Relaxed structures: LuTe

The crystal structure of LuTe was changed from rocksalt to P-6m2, zinc blende or NiAs type. The composition was held, and the atoms and the lattice relaxed within each structure's symmetry.

LuTe (P-6m2), relaxed in PBEsol (GPAW):
{"group": "P-6m2", "cell": {"a": 3.947, "c": 3.935}, "sites": [["Lu", "1b", 0, 0, 0.5], ["Te", "1e", "2/3", "1/3", 0]]}

LuTe (F-43m), unstable to distortion according to a learned potential, relaxed in PBEsol (GPAW):
{"group": "F-43m", "cell": {"a": 6.623}, "sites": [["Lu", "4a", 0, 0, 0], ["Te", "4d", 0.25, 0.25, 0.75]]}

LuTe (P63/mmc), relaxed in PBEsol (GPAW):
{"group": "P6_3/mmc", "cell": {"a": 3.992, "c": 7.634}, "sites": [["Lu", "2a", 0, 0, 0], ["Te", "2c", "1/3", "2/3", 0.25]]}
